Relaxed structures: ZrSn2S6

In ZrSn2S6, every S atom was replaced by Se or Te. Each began in the structure of ZrSn2S6, and the atoms and the lattice relaxed within its symmetry.

ZrSn2S6 (C2/m), relaxed in BEEF-vdW (VASP):
{"group": "C2/m", "cell": {"a": 14.196, "b": 3.703, "c": 9.159, "beta": 107.92}, "sites": [["S", "4i", 0.0332, 0, 0.2987], ["S", "4i", 0.1316, 0.5, 0.0339], ["S", "4i", 0.2013, 0.5, 0.633], ["Sn", "4i", 0.1657, 0.5, 0.3335], ["Zr", "2a", 0, 0, 0]]}

ZrSn2S6 (C2/m), relaxed in HSE06+D3(BJ) (our DFT code):
{"group": "C2/m", "cell": {"a": 12.992, "b": 3.619, "c": 8.598, "beta": 103.8}, "sites": [["S", "4i", 0.0262, 0, 0.3076], ["S", "4i", 0.1406, 0.5, 0.0272], ["S", "4i", 0.1942, 0.5, 0.6397], ["Sn", "4i", 0.1658, 0.5, 0.3337], ["Zr", "2a", 0, 0, 0]]}

ZrSn2S6 (C2/m), relaxed in LDA (CP2K):
{"group": "C2/m", "cell": {"a": 12.838, "b": 3.613, "c": 8.592, "beta": 103.45}, "sites": [["S", "4i", 0.0232, 0, 0.306], ["S", "4i", 0.1412, 0.5, 0.0252], ["S", "4i", 0.1924, 0.5, 0.6405], ["Sn", "4i", 0.1651, 0.5, 0.3326], ["Zr", "2a", 0, 0, 0]]}

ZrSn2Se6 (C2/m), relaxed in rVV10 (our DFT code):
{"group": "C2/m", "cell": {"a": 13.724, "b": 3.889, "c": 9.301, "beta": 102.77}, "sites": [["Se", "4i", 0.0188, 0, 0.3029], ["Se", "4i", 0.1417, 0.5, 0.0221], ["Se", "4i", 0.1884, 0.5, 0.6427], ["Sn", "4i", 0.1654, 0.5, 0.3334], ["Zr", "2a", 0, 0, 0]]}

ZrSn2Se6 (C2/m), relaxed in BEEF-vdW (VASP) (doubtful: it relaxed to a cell whose proportions differ from the given one's by over 8%):
{"group": "C2/m", "cell": {"a": 14.961, "b": 3.867, "c": 9.685, "beta": 108.84}, "sites": [["Se", "4i", 0.0294, 0, 0.2971], ["Se", "4i", 0.1332, 0.5, 0.0314], ["Se", "4i", 0.1994, 0.5, 0.634], ["Sn", "4i", 0.165, 0.5, 0.3329], ["Zr", "2a", 0, 0, 0]]}

ZrSn2Se6 (C2/m), relaxed in HSE06+D3(BJ) (our DFT code):
{"group": "C2/m", "cell": {"a": 13.552, "b": 3.757, "c": 8.979, "beta": 104.26}, "sites": [["Se", "4i", 0.0221, 0, 0.3082], ["Se", "4i", 0.143, 0.5, 0.023], ["Se", "4i", 0.1915, 0.5, 0.6422], ["Sn", "4i", 0.1652, 0.5, 0.3324], ["Zr", "2a", 0, 0, 0]]}

ZrSn2Se6 (C2/m), relaxed in LDA (CP2K):
{"group": "C2/m", "cell": {"a": 13.389, "b": 3.765, "c": 9.037, "beta": 103.41}, "sites": [["Se", "4i", 0.019, 0, 0.3041], ["Se", "4i", 0.1433, 0.5, 0.0225], ["Se", "4i", 0.1892, 0.5, 0.6417], ["Sn", "4i", 0.165, 0.5, 0.3328], ["Zr", "2a", 0, 0, 0]]}

ZrSn2Te6 (C2/m), relaxed in BEEF-vdW (VASP) (doubtful: it relaxed to a cell whose proportions differ from the given one's by over 8%):
{"group": "C2/m", "cell": {"a": 15.445, "b": 4.052, "c": 10.148, "beta": 103.19}, "sites": [["Sn", "4i", 0.1672, 0.5, 0.3356], ["Te", "4i", 0.0191, 0, 0.2956], ["Te", "4i", 0.139, 0.5, 0.0206], ["Te", "4i", 0.1877, 0.5, 0.6416], ["Zr", "2a", 0, 0, 0]]}

ZrSn2Te6 (C2/m), relaxed in r2SCAN+D3(BJ) (our DFT code) (doubtful: it relaxed to a cell whose proportions differ from the given one's by over 8%):
{"group": "C2/m", "cell": {"a": 15.027, "b": 4.007, "c": 9.925, "beta": 103.22}, "sites": [["Sn", "4i", 0.1682, 0.5, 0.3348], ["Te", "4i", 0.0207, 0, 0.3004], ["Te", "4i", 0.1421, 0.5, 0.0219], ["Te", "4i", 0.1875, 0.5, 0.6414], ["Zr", "2a", 0, 0, 0]]}

ZrSn2Te6 (C2/m), relaxed in HSE06+D3(BJ) (our DFT code):
{"group": "C2/m", "cell": {"a": 14.304, "b": 3.938, "c": 9.574, "beta": 101.04}, "sites": [["Sn", "4i", 0.1659, 0.5, 0.3361], ["Te", "4i", 0.0133, 0, 0.3062], ["Te", "4i", 0.1469, 0.5, 0.0177], ["Te", "4i", 0.1841, 0.5, 0.6491], ["Zr", "2a", 0, 0, 0]]}

ZrSn2Te6 (C2/m), relaxed in LDA (CP2K):
{"group": "C2/m", "cell": {"a": 14.152, "b": 4.005, "c": 9.635, "beta": 98.75}, "sites": [["Sn", "4i", 0.1629, 0.5, 0.3428], ["Te", "4i", 0.0055, 0, 0.3029], ["Te", "4i", 0.145, 0.5, 0.0204], ["Te", "4i", 0.1836, 0.5, 0.6541], ["Zr", "2a", 0, 0, 0]]}

ZrSn2Se6 (C2/m), held on the lattice of ZrSn2S6, relaxed in rVV10 (our DFT code):
{"group": "C2/m", "cell": {"a": 13.278, "b": 3.72, "c": 8.861, "beta": 103.48}, "sites": [["Se", "4i", 0.0139, 0, 0.3099], ["Se", "4i", 0.1472, 0.5, 0.0143], ["Se", "4i", 0.1843, 0.5, 0.6484], ["Sn", "4i", 0.1647, 0.5, 0.3315], ["Zr", "2a", 0, 0, 0]]}

ZrSn2Se6 (C2/m), held on the lattice of ZrSn2S6, relaxed in BEEF-vdW (VASP):
{"group": "C2/m", "cell": {"a": 14.2, "b": 3.704, "c": 9.15, "beta": 107.87}, "sites": [["Se", "4i", 0.0218, 0, 0.3056], ["Se", "4i", 0.1407, 0.5, 0.0217], ["Se", "4i", 0.1928, 0.5, 0.642], ["Sn", "4i", 0.1643, 0.5, 0.3316], ["Zr", "2a", 0, 0, 0]]}

ZrSn2Se6 (C2/m), held on the lattice of ZrSn2S6, relaxed in r2SCAN+D3(BJ) (our DFT code):
{"group": "C2/m", "cell": {"a": 13.39, "b": 3.658, "c": 8.796, "beta": 105.06}, "sites": [["Se", "4i", 0.0189, 0, 0.3109], ["Se", "4i", 0.1459, 0.5, 0.019], ["Se", "4i", 0.1887, 0.5, 0.645], ["Sn", "4i", 0.1648, 0.5, 0.3314], ["Zr", "2a", 0, 0, 0]]}

ZrSn2Se6 (C2/m), held on the lattice of ZrSn2S6, relaxed in HSE06+D3(BJ) (our DFT code):
{"group": "C2/m", "cell": {"a": 12.991, "b": 3.62, "c": 8.6, "beta": 103.82}, "sites": [["Se", "4i", 0.0158, 0, 0.3135], ["Se", "4i", 0.1485, 0.5, 0.0149], ["Se", "4i", 0.1862, 0.5, 0.6475], ["Sn", "4i", 0.1645, 0.5, 0.3306], ["Zr", "2a", 0, 0, 0]]}

ZrSn2Se6 (C2/m), held on the lattice of ZrSn2S6, relaxed in LDA (CP2K):
{"group": "C2/m", "cell": {"a": 12.834, "b": 3.614, "c": 8.595, "beta": 103.46}, "sites": [["Se", "4i", 0.0124, 0, 0.3112], ["Se", "4i", 0.1493, 0.5, 0.0122], ["Se", "4i", 0.1838, 0.5, 0.6481], ["Sn", "4i", 0.164, 0.5, 0.3299], ["Zr", "2a", 0, 0, 0]]}
